Crystal record: FeZn3O4 (Pmn21)

The starting structure is that of Li3VO4 (Pmn21), with V replaced by Fe, and Li replaced by Zn.

VASP relaxed the atoms and the lattice in PBE+U, with PBE PAW potentials (O, Fe_pv, Zn), a 520 eV cutoff, Gaussian smearing of 0.05 eV, U = 5.3 eV on Fe d and 4×4×4 k-points along the computed cell's own vectors. r2SCAN was run once at that geometry, with no U, from the same starting spins. The spins are collinear and spin–orbit coupling is left out, so no moment has an orbital part. An atom's moment is the part within a sphere round it, so the atoms' moments needn't add up to the cell's. In a test, such moments on V to Ni lay typically 0.2 to 0.4 μB from measured ordered moments. In a test, a search of spin orders like the one below ended with antiparallel spins for three in four known antiferromagnets, and with parallel ones for seven in eight ferromagnets.

Computing times, on virtual CPUs of a shared Intel Xeon server
Method | k-points | Work | Runs | Total CPU time
PBE+U (VASP) | 4×4×4 | 1 cell of 16 atoms, relaxed | 5 | 2 h
r2SCAN (VASP) | 4×4×4 | 1 cell of 16 atoms, fixed geometry | 1 | 44 min
A total includes any relaxation, mostly from another method's geometry, and further runs for band edges, spin states, other properties or references, whose cells and meshes can differ.

The PBE+U formation energy is against the pure elements, each relaxed by the same method but with no U on Fe. It includes the fitted corrections of Wang et al. (2021) that the Materials Project uses: −0.687 eV for each O and −2.256 eV for each Fe. In a test on known compounds, such values lay typically 0.05 eV per atom from measured enthalpies, and over 0.18 in one case of ten. It doesn't show whether the crystal is stable against other compounds.

The crystal is orthorhombic (Pmn21). Its 16-atom cell in JSON:
{"lattice_angstrom": [[6.7009, 0.0, 0.0], [0.0, 5.6891, 0.0], [0.0, 0.0, 5.2977]], "species": ["O", "O", "O", "O", "O", "O", "O", "O", "Fe", "Fe", "Zn", "Zn", "Zn", "Zn", "Zn", "Zn"], "fractional": [[0.2556, 0.3315, 0.1241], [0.0, 0.1708, 0.6164], [0.7444, 0.3315, 0.1241], [0.2444, 0.6685, 0.6241], [0.7556, 0.6685, 0.6241], [0.5, 0.1742, 0.6246], [0.0, 0.8258, 0.1246], [0.5, 0.8292, 0.1164], [0.0, 0.1755, 0.0118], [0.5, 0.8245, 0.5118], [0.2493, 0.6667, 0.0053], [0.2507, 0.3333, 0.5053], [0.7493, 0.3333, 0.5053], [0.7507, 0.6667, 0.0053], [0.5, 0.1655, 0.0042], [0.0, 0.8345, 0.5042]]}

Spin moments in μB, in the same order of atoms:
PBE+U: 0.03 0.02 0.03 0.03 0.03 0.02 0.02 0.02 3.71 3.71 0.01 0.01 0.01 0.01 0.01 0.01
r2SCAN: 0.07 0.06 0.07 0.07 0.07 0.06 0.06 0.06 3.64 3.64 0.01 0.01 0.01 0.01 0.01 0.01

Net spin moment of the 16-atom cell: PBE+U gives 8.00 μB, r2SCAN gives 8.22 μB
Formation energy: PBE+U gives −1.689 eV/atom
Volume: PBE+U gives 12.62 Å³ per atom

In PBE+U the state given has parallel spins, and a gap at the computed k-points. Its spins started with sizes of 5 μB on Fe. The crystal was first relaxed from a start with parallel spins, and one other pattern of signs was then tried at that geometry. The first state is the one given. The other had antiparallel spins that cancel, and lay within 1 meV per atom of Fe of it, above or below. So small a difference leaves the true order open. The relaxation kept the symmetry of the atoms and their starting spins. Any distortions of under 0.02 Å were then averaged out.